Crystal record: In3Ga2Al2N7 (I-4m2)

This crystal was derived from In3Ga2Al2As7 (I-4m2; itself made from InAs by substitution) by replacing As by N.

We optimised the atoms and lattice with plane-wave HSE06 in our DFT code, keeping the symmetry. For comparison we relaxed it with r2SCAN (our DFT code) and the machine-learned potential PET-OMAD-S.

Computing times, on virtual CPUs of a shared AMD EPYC server
Method | k-points | One run
HSE06 (our DFT code) | 5×5×5 | 61 s on 4 CPUs
r2SCAN (our DFT code) | 7×7×7 | 1.8 min on 1 CPU
TPSS (VASP) | 7×7×7 | not given
PET-OMAD-S | n/a | under 1 s on 1 CPU
One run is the wall time to compute the 14-atom cell from scratch, at fixed geometry with those k-points, plus any analysis of its bands, orbitals and charges, which differs between methods. Semilocal runs correct the energies, forces and stresses of HSE06 (our DFT code) for a coarse k-mesh, and a single run's time leaves them out.

The hardness isn't simulated, but is estimated as 0.151 times the shear modulus, by Teter's empirical rule. In tests on known covalent crystals, that was typically within 20% of the measured hardness, and at times 50% off. It leaves out the hardening of real samples by alloying, dopants and other defects. The HSE06 k-mesh is coarse, which can put its gap about 0.05 eV off.

Property | HSE06 | r2SCAN | PET-OMAD-S
Band gap (eV) | 1.86 | 1.11 | n/a
Formation energy (eV/atom) | −0.487 | −0.624 | −0.552
Volume per atom (Å³) | 12.68 | 12.74 | 12.75
Bulk modulus (GPa) | n/a | n/a | 162
Vickers hardness estimate (GPa) | n/a | n/a | 11.1

In HSE06 the gap is direct.

At 0 K, HSE06 finds no imaginary vibration at the zone centre.

The crystal is tetragonal (I-4m2). Its primitive cell in POSCAR format:
In3Ga2Al2N7
1.0
0 -3.2915 0
-3.2915 0 0
1.6458 -1.6458 -16.3895
Al Ga N In
2 2 7 3
Direct
0.3215 0.1785 0.357
0.1785 0.3215 0.643
0.885 0.615 0.2301
0.615 0.885 0.7699
0.5822 0.4178 0.8357
0 0 0
0.4178 0.5822 0.1643
0.8517 0.1483 0.2965
0.2914 0.7086 0.4172
0.7086 0.2914 0.5828
0.1483 0.8517 0.7035
0.0409 0.4591 0.9181
0.4591 0.0409 0.0819
0.75 0.75 0.5